Relaxed structures: PdNi6AgIn4

Biaxial strain was applied to PdNi6AgIn4 in the (001) plane. Positive strain is tensile. Indices refer to the conventional cell of the ordered crystal (Pmm2). The atoms and the rest of the lattice relaxed, so that the only stress is the imposed one.

PdNi6AgIn4 (Pmm2), +0.75% biaxial strain in the (001) plane, relaxed in PBE:
{"group": "Pmm2", "cell": {"a": 4.465, "b": 5.224, "c": 8.81}, "sites": [["Ag", "1c", 0.5, 0, 0.6729], ["In", "1a", 0, 0, 0.9994], ["In", "1c", 0.5, 0, 0.3516], ["In", "1d", 0.5, 0.5, 0.1711], ["In", "1d", 0.5, 0.5, 0.8033], ["Ni", "1a", 0, 0, 0.5047], ["Ni", "1b", 0, 0.5, 0.9954], ["Ni", "2g", 0, 0.2482, 0.7464], ["Ni", "2g", 0, 0.2501, 0.2533], ["Pd", "1b", 0, 0.5, 0.5021]]}

PdNi6AgIn4 (Pmm2), +1.5% biaxial strain in the (001) plane, relaxed in PBE:
{"group": "Pmm2", "cell": {"a": 4.499, "b": 5.263, "c": 8.755}, "sites": [["Ag", "1c", 0.5, 0, 0.6749], ["In", "1a", 0, 0, 0.9993], ["In", "1c", 0.5, 0, 0.3511], ["In", "1d", 0.5, 0.5, 0.1729], ["In", "1d", 0.5, 0.5, 0.8001], ["Ni", "1a", 0, 0, 0.5046], ["Ni", "1b", 0, 0.5, 0.9957], ["Ni", "2g", 0, 0.2486, 0.7466], ["Ni", "2g", 0, 0.2501, 0.2531], ["Pd", "1b", 0, 0.5, 0.502]]}

PdNi6AgIn4 (Pmm2), +2.25% biaxial strain in the (001) plane, relaxed in PBE:
{"group": "Pmm2", "cell": {"a": 4.532, "b": 5.302, "c": 8.701}, "sites": [["Ag", "1c", 0.5, 0, 0.677], ["In", "1a", 0, 0, 0.9992], ["In", "1c", 0.5, 0, 0.3506], ["In", "1d", 0.5, 0.5, 0.1749], ["In", "1d", 0.5, 0.5, 0.7965], ["Ni", "1a", 0, 0, 0.5045], ["Ni", "1b", 0, 0.5, 0.996], ["Ni", "2g", 0, 0.249, 0.7468], ["Ni", "2g", 0, 0.2501, 0.2528], ["Pd", "1b", 0, 0.5, 0.5019]]}

PdNi6AgIn4 (Pmm2), +2.25% biaxial strain in the (001) plane, other dimensions held, relaxed in PBE:
{"group": "Pmm2", "cell": {"a": 4.532, "b": 5.302, "c": 8.868}, "sites": [["Ag", "1c", 0.5, 0, 0.674], ["In", "1a", 0, 0, 0.9994], ["In", "1c", 0.5, 0, 0.3523], ["In", "1d", 0.5, 0.5, 0.1726], ["In", "1d", 0.5, 0.5, 0.7995], ["Ni", "1a", 0, 0, 0.5048], ["Ni", "1b", 0, 0.5, 0.9956], ["Ni", "2g", 0, 0.2485, 0.7465], ["Ni", "2g", 0, 0.2502, 0.2533], ["Pd", "1b", 0, 0.5, 0.5022]]}
